Relaxed structures: Hf4C3Sb

One point defect at a time was put into Hf4C3Sb: C vacancy (site 1 of 2); H interstitial. The perfect cell has 48 atoms. Its lattice was held, and the atoms relaxed.

Hf4C3Sb (P63/mmc), relaxed in r2SCAN:
{"group": "P6_3/mmc", "cell": {"a": 3.344, "c": 24.538}, "sites": [["C", "2a", 0, 0, 0], ["C", "4f", "1/3", "2/3", 0.1104], ["Hf", "4e", 0, 0, 0.1566], ["Hf", "4f", "1/3", "2/3", 0.5522], ["Sb", "2d", "1/3", "2/3", 0.75]]}

Hf4C3Sb (P63/mmc), relaxed in PBEsol:
{"group": "P6_3/mmc", "cell": {"a": 3.315, "c": 24.432}, "sites": [["C", "2a", 0, 0, 0], ["C", "4f", "1/3", "2/3", 0.1097], ["Hf", "4e", 0, 0, 0.1563], ["Hf", "4f", "1/3", "2/3", 0.5522], ["Sb", "2d", "1/3", "2/3", 0.75]]}

Hf4C3Sb (P63/mmc), relaxed in r2SCAN+D3(BJ)-ATM:
{"group": "P6_3/mmc", "cell": {"a": 3.335, "c": 24.479}, "sites": [["C", "2a", 0, 0, 0], ["C", "4f", "1/3", "2/3", 0.6104], ["Hf", "4e", 0, 0, 0.1568], ["Hf", "4f", "1/3", "2/3", 0.0522], ["Sb", "2c", "1/3", "2/3", 0.25]]}

A neutral C vacancy (site 1 of 2) in Hf4C3Sb (P63/mmc), 48-atom cell, relaxed in r2SCAN:
{"group": "P-31m", "cell": {"a": 5.792, "c": 24.538}, "sites": [["C", "1b", 0, 0, 0.5], ["C", "2c", "1/3", "2/3", 0], ["C", "2d", "1/3", "2/3", 0.5], ["C", "6k", 0, 0.3331, 0.6102], ["C", "6k", 0, 0.3345, 0.8909], ["Hf", "2e", 0, 0, 0.1552], ["Hf", "2e", 0, 0, 0.3435], ["Hf", "4h", "1/3", "2/3", 0.1583], ["Hf", "4h", "1/3", "2/3", 0.3435], ["Hf", "6k", 0, 0.3331, 0.4478], ["Hf", "6k", 0, 0.3499, 0.0548], ["Sb", "6k", 0, 0.333, 0.2503]]}

A neutral C vacancy (site 1 of 2) in Hf4C3Sb (P63/mmc), 48-atom cell, relaxed in PBEsol:
{"group": "P-31m", "cell": {"a": 5.741, "c": 24.432}, "sites": [["C", "1b", 0, 0, 0.5], ["C", "2c", "1/3", "2/3", 0], ["C", "2d", "1/3", "2/3", 0.5], ["C", "6k", 0, 0.3331, 0.6096], ["C", "6k", 0, 0.3344, 0.8914], ["Hf", "2e", 0, 0, 0.1552], ["Hf", "2e", 0, 0, 0.3438], ["Hf", "4h", "1/3", "2/3", 0.1579], ["Hf", "4h", "1/3", "2/3", 0.3437], ["Hf", "6k", 0, 0.3332, 0.4478], ["Hf", "6k", 0, 0.3483, 0.0546], ["Sb", "6k", 0, 0.3328, 0.2503]]}

A neutral H interstitial in Hf4C3Sb (P63/mmc), 48-atom cell, relaxed in r2SCAN:
{"group": "P31m", "cell": {"a": 5.792, "c": 24.538}, "sites": [["C", "1a", 0, 0, 0.6042], ["C", "1a", 0, 0, 0.8909], ["C", "2b", "1/3", "2/3", 0.6109], ["C", "2b", "1/3", "2/3", 0.8909], ["C", "3c", 0, 0.3337, 0.3891], ["C", "3c", 0, 0.3338, 0.1108], ["C", "3c", 0, 0.667, 0.499], ["C", "3c", 0, 0.6671, 0.0009], ["H", "1a", 0, 0, 0.6953], ["Hf", "1a", 0, 0, 0.053], ["Hf", "1a", 0, 0, 0.4466], ["Hf", "2b", "1/3", "2/3", 0.0532], ["Hf", "2b", "1/3", "2/3", 0.4471], ["Hf", "3c", 0, 0.3319, 0.5514], ["Hf", "3c", 0, 0.3346, 0.9489], ["Hf", "3c", 0, 0.6666, 0.3428], ["Hf", "3c", 0, 0.6674, 0.1571], ["Hf", "3c", 0, 0.6693, 0.8445], ["Hf", "3c", 0, 0.6752, 0.6562], ["Sb", "1a", 0, 0, 0.2498], ["Sb", "2b", "1/3", "2/3", 0.2501], ["Sb", "3c", 0, 0.3484, 0.7523]]}

A neutral H interstitial in Hf4C3Sb (P63/mmc), 48-atom cell, relaxed in PBEsol:
{"group": "P31m", "cell": {"a": 5.741, "c": 24.432}, "sites": [["C", "1a", 0, 0, 0.6046], ["C", "1a", 0, 0, 0.8913], ["C", "2b", "1/3", "2/3", 0.6101], ["C", "2b", "1/3", "2/3", 0.8914], ["C", "3c", 0, 0.3336, 0.1101], ["C", "3c", 0, 0.3337, 0.3899], ["C", "3c", 0, 0.667, 0.0007], ["C", "3c", 0, 0.667, 0.4992], ["H", "1a", 0, 0, 0.696], ["Hf", "1a", 0, 0, 0.0528], ["Hf", "1a", 0, 0, 0.4468], ["Hf", "2b", "1/3", "2/3", 0.053], ["Hf", "2b", "1/3", "2/3", 0.4473], ["Hf", "3c", 0, 0.3325, 0.5515], ["Hf", "3c", 0, 0.3345, 0.9487], ["Hf", "3c", 0, 0.6666, 0.3432], ["Hf", "3c", 0, 0.6672, 0.1567], ["Hf", "3c", 0, 0.669, 0.8446], ["Hf", "3c", 0, 0.6736, 0.6561], ["Sb", "1a", 0, 0, 0.2498], ["Sb", "2b", "1/3", "2/3", 0.2501], ["Sb", "3c", 0, 0.348, 0.752]]}

A neutral H interstitial in Hf4C3Sb (P63/mmc), 48-atom cell, relaxed in r2SCAN+D3(BJ)-ATM:
{"group": "P31m", "cell": {"a": 5.777, "c": 24.479}, "sites": [["C", "1a", 0, 0, 0.1092], ["C", "1a", 0, 0, 0.3956], ["C", "2b", "1/3", "2/3", 0.1092], ["C", "2b", "1/3", "2/3", 0.3891], ["C", "3c", 0, 0.333, 0.9992], ["C", "3c", 0, 0.333, 0.501], ["C", "3c", 0, 0.6663, 0.8892], ["C", "3c", 0, 0.6663, 0.6109], ["H", "1a", 0, 0, 0.3044], ["Hf", "1a", 0, 0, 0.5534], ["Hf", "1a", 0, 0, 0.947], ["Hf", "2b", "1/3", "2/3", 0.5529], ["Hf", "2b", "1/3", "2/3", 0.9468], ["Hf", "3c", 0, 0.3251, 0.3435], ["Hf", "3c", 0, 0.3307, 0.1557], ["Hf", "3c", 0, 0.3326, 0.8428], ["Hf", "3c", 0, 0.3333, 0.6573], ["Hf", "3c", 0, 0.6654, 0.0513], ["Hf", "3c", 0, 0.668, 0.4485], ["Sb", "1a", 0, 0, 0.7502], ["Sb", "2b", "1/3", "2/3", 0.7499], ["Sb", "3c", 0, 0.6517, 0.2477]]}
